Crystal record: Sn5Pb3O12 (P1)

Sn5Pb3O12 was modelled from Pb2O3 (P21/c) by replacing 62.5% of the Pb by Sn in an ordered pattern.

Method
Our DFT code relaxed the cell in r2SCAN, with our DFT code's soft PAW datasets, plane waves to 500 eV, Gaussian smearing of 0.02 eV. That geometry also served for the hybrid HSE06 (our DFT code). A copy was also relaxed with PBEsol (our DFT code).

Computing times, on virtual CPUs of a shared AMD EPYC server
Method | k-points | One run
r2SCAN (our DFT code) | 3×4×3 | 2.2 min on 1 CPU
PBEsol (our DFT code) | 3×4×3 | 82 s on 1 CPU
mBEEF (VASP) | 3×4×3 | not given
r2SCAN+rVV10 (our DFT code) | 3×4×3 | 78 s on 1 CPU
HISS (our DFT code) | 2×2×2 | 98 s on 1 CPU
HSE06 (our DFT code) | 2×2×2 | 81 s on 1 CPU
One run is the wall time to compute the 20-atom cell from scratch, at fixed geometry with those k-points, plus any analysis of its bands, orbitals and charges, which differs between methods.

Spin-orbit coupling is left out of the properties listed below, though the crystal holds Pb.

Structure
The crystal is triclinic (P1). Its primitive cell in extended XYZ format, in Å:
20
Lattice="7.4856 0.0506 -0.1218 0.038 5.519 0.0048 -3.1283 -0.0137 7.2089" pbc="T T T"
O -2.178 3.121 6.118
O 6.68 2.315 0.822
O 5.147 0.462 4.603
O -0.749 5.008 2.614
O 1.281 0.522 0.385
O 3.168 5.186 6.574
O 4.638 3.311 3.134
O -0.306 2.389 3.967
O 2.028 3.345 1.749
O 2.54 2.252 5.318
O 3.891 0.65 1.725
O 0.368 4.737 5.402
Sn -1.325 4.11 4.463
Sn 4.173 1.424 6.194
Sn 1.896 1.299 2.38
Sn 2.381 4.268 4.737
Sn 4.01 4.082 1.208
Pb 5.695 1.45 2.63
Pb 0.262 4.161 0.823
Pb 0.354 1.466 6.071

Properties
Method | Band gap (eV) | Formation energy (eV/atom) | Volume per atom (Å³) | Bulk modulus (GPa)
r2SCAN | 0.55 | −1.323 | 14.79 | n/a
HSE06 | 0.99 | n/a | n/a | n/a
PBEsol | 0.39 | −1.256 | 14.62 | 84

In r2SCAN the gap is indirect; the valence edge is mainly Sn s and O p; the conduction edge is mainly O p and Pb s.

Stability
At 0 K, r2SCAN finds no imaginary vibration at the zone centre. Its r2SCAN energy of mixing from Pb2O3 and Sn2O3 in the P21/c structure is +63 meV/atom.